AuAl8 (I4/mmm)

The starting structure is a calculated one from the Alexandria database (agm003266680).

How was it computed?
Structure relaxed by r2SCAN in the program VASP. Relaxed separately: the machine-learned potential SevenNet-l3i5.

Computing times, on virtual CPUs of a shared Intel Xeon server
Method | k-points | One run
r2SCAN (VASP) | 8×8×8 | not given
r2SCAN (GPAW) | 8×8×8 | 1.9 min on 8 CPUs
r2SCAN+rVV10 (VASP) | 8×8×8 | not given
MGGAC (VASP) | 8×8×8 | not given
HSE06 (VASP) | 8×8×8 | not given
HSE03 (VASP) | 8×8×8 | not given
SevenNet-l3i5 | n/a | under 1 s on 1 CPU
One run is the wall time to compute the 9-atom cell from scratch, at fixed geometry with those k-points, plus any analysis of its bands, orbitals and charges, which differs between methods. HSE06 (VASP) takes its exact exchange from every second k-point along each axis. HSE03 (VASP) takes its exact exchange from every second k-point along each axis.

The density of states is a broadened average over interpolated bands, and can be 20% or more from the value at the Fermi level itself.

Where are the atoms?
data_AuAl8
_symmetry_space_group_name_H-M 'I4/mmm'
_symmetry_Int_Tables_number 139
_cell_length_a 8.489
_cell_length_b 8.489
_cell_length_c 3.976
_cell_angle_alpha 90
_cell_angle_beta 90
_cell_angle_gamma 90
loop_
_atom_site_label
_atom_site_fract_x
_atom_site_fract_y
_atom_site_fract_z
Al1 0.3336 0.3336 0
Al2 0 0.3342 0
Au1 0 0 0

What is known of its stability?
At 0 K, SevenNet-l3i5 finds a vibration that is very soft or unstable.

What does the calculation predict?
Property | Method and value
Formation energy (eV/atom) | r2SCAN gives −0.068, SevenNet-l3i5 gives −0.046
Volume per atom (Å³) | r2SCAN gives 15.92, SevenNet-l3i5 gives 16.65
Bulk modulus (GPa) | SevenNet-l3i5 gives 78
Density of states at E_F (states/eV per atom) | r2SCAN gives 0.31

It has no band gap in r2SCAN, and the states at the Fermi level are mainly Al p and Al s. It has none in HSE06 or HSE03 either.